Relaxed structures: TiSi2O6

One point defect at a time was put into TiSi2O6: Si vacancy; F interstitial. The perfect cell has 36 atoms. Its lattice was held, and the atoms relaxed.

A neutral Si vacancy in TiSi2O6 (C222), 36-atom cell, relaxed in PBE (VASP):
{"group": "C2", "cell": {"a": 10.357, "b": 11.711, "c": 10.814, "beta": 118.61}, "sites": [["O", "4c", 0.0289, 0.6649, 0.6351], ["O", "4c", 0.0464, 0.1598, 0.135], ["O", "4c", 0.0541, 0.6538, 0.1394], ["O", "4c", 0.0829, 0.1336, 0.4045], ["O", "4c", 0.1281, 0.3331, 0.8294], ["O", "4c", 0.1306, 0.8603, 0.3406], ["O", "4c", 0.1345, 0.4893, 0.0151], ["O", "4c", 0.1372, 0.0437, 0.5059], ["O", "4c", 0.1423, 0.502, 0.5496], ["O", "4c", 0.1428, 0.9902, 0.0387], ["O", "4c", 0.1717, 0.818, 0.8947], ["O", "4c", 0.1874, 0.3581, 0.3777], ["Si", "2a", 0, 0.0726, 0], ["Si", "2a", 0, 0.5708, 0], ["Si", "2b", 0, 0.585, 0.5], ["Si", "4c", 0.2354, 0.4069, 0.9735], ["Si", "4c", 0.2363, 0.937, 0.4791], ["Ti", "4c", 0.0036, 0.75, 0.7629], ["Ti", "4c", 0.0438, 0.2452, 0.2747]]}

A neutral F interstitial in TiSi2O6 (C222), 36-atom cell, spin-polarized, relaxed in PBE (VASP):
37
Lattice="2.4802 -4.5462 -5.8553 -2.4802 4.5462 -5.8553 5.8533 9.0925 0" pbc="T T T"
O 1.199 3.572 -9.054
O 4.001 7.842 -8.901
O 1.698 0.964 -8.745
O 4.565 5.258 -8.446
Si 1.502 2.396 -7.971
Si 4.336 6.728 -7.764
O 2.853 2.787 -7.143
O 2.688 -2.71 -6.88
O 0.279 2.313 -6.901
O 5.696 7.063 -6.924
O 3.074 6.531 -6.747
F 4.5 9.505 -6.661
Ti 4.172 2.357 -5.963
Ti 4.52 11.211 -5.951
Ti 7.102 6.762 -5.836
Ti 1.597 6.893 -5.791
O 3.583 0.979 -4.951
O 1.615 -0.832 -4.865
O 4.634 3.745 -4.888
O -0.817 3.618 -4.831
O 1.109 5.46 -4.754
O 2.003 8.341 -4.772
O 6.736 5.38 -4.708
O 3.877 10.293 -4.42
Si 2.669 0.043 -3.975
Si 5.681 4.467 -3.85
Si 0.123 4.526 -3.839
Si 3.011 9.093 -3.725
O 4.01 7.978 -3.077
O 1.837 0.982 -2.937
O 1.03 3.545 -2.911
O 4.822 5.435 -2.862
Si 1.442 2.256 -2.006
Si 4.407 6.778 -2.046
O 2.72 2.691 -1.081
O 3.13 6.413 -1.092
O 5.634 7.307 -1.097
